Computed properties of NbRe3S6Se2 (P3m1)

This crystal was derived from W2S3Se (P3m1; itself made from WS2 by substitution) by replacing 25% of the W by Nb in an ordered pattern, then replacing W by Re.

We optimised the atoms and lattice with plane-wave PBE+D3(BJ) in VASP, keeping the symmetry. We then ran r2SCAN+D3(BJ)-ATM (our DFT code) on the result. For comparison we relaxed it with LDA (our DFT code).

Computing times, on virtual CPUs of a shared Intel Xeon (Granite Rapids) server
Method | k-points | One run
PBE+D3(BJ) (VASP) | 11×11×1 | not given
LDA (our DFT code) | 11×11×1 | 97 s on 4 CPUs
r2SCAN+D3(BJ)-ATM (our DFT code) | 11×11×1 | 6.8 min on 1 CPU
One run is the wall time to compute the 12-atom cell from scratch, at fixed geometry with those k-points, plus any analysis of its bands, orbitals and charges, which differs between methods.

A machine-learned potential finds that this structure, once disturbed, distorts and gains at least 37 meV per atom. The density of states is a broadened average over interpolated bands, and can be 20% or more from the value at the Fermi level itself. The formation energy's elemental references include the S8 molecule. The spins were started parallel, and another order may lie lower.

The crystal is trigonal (P3m1). Its primitive cell in extended XYZ format, in Å:
12
Lattice="3.2295 0 0 -1.6147 2.7968 0 0 0 23.6422" pbc="T T T"
S 0 1.865 4.542
S 0 1.865 16.309
S 1.615 0.932 10.476
S 1.615 0.932 22.181
S 1.615 0.932 7.294
S 1.615 0.932 19.17
Se 0 1.865 1.316
Se 0 1.865 13.111
Nb 0 1.865 8.886
Re 0 1.865 20.654
Re 1.615 0.932 3.07
Re 1.615 0.932 14.844

Formation energy (eV/atom): PBE+D3(BJ) gives −0.522
Spin moment per atom (μB): PBE+D3(BJ) gives 0.01, r2SCAN+D3(BJ)-ATM gives 0.17, LDA gives 0.00
Volume per atom (Å³): PBE+D3(BJ) gives 17.80, LDA gives 17.33
Density of states within 0.4 eV of E_F (states/eV per atom): PBE+D3(BJ) gives 0.76, r2SCAN+D3(BJ)-ATM gives 0.62, LDA gives 0.72

It has no band gap in PBE+D3(BJ). With 14×14×2 k-points in place of 11×11×1, PBE+D3(BJ) gives a spin moment per atom of 0.04 μB. Local-orbital PBE in the program CP2K has no result, as it failed a test of convergence.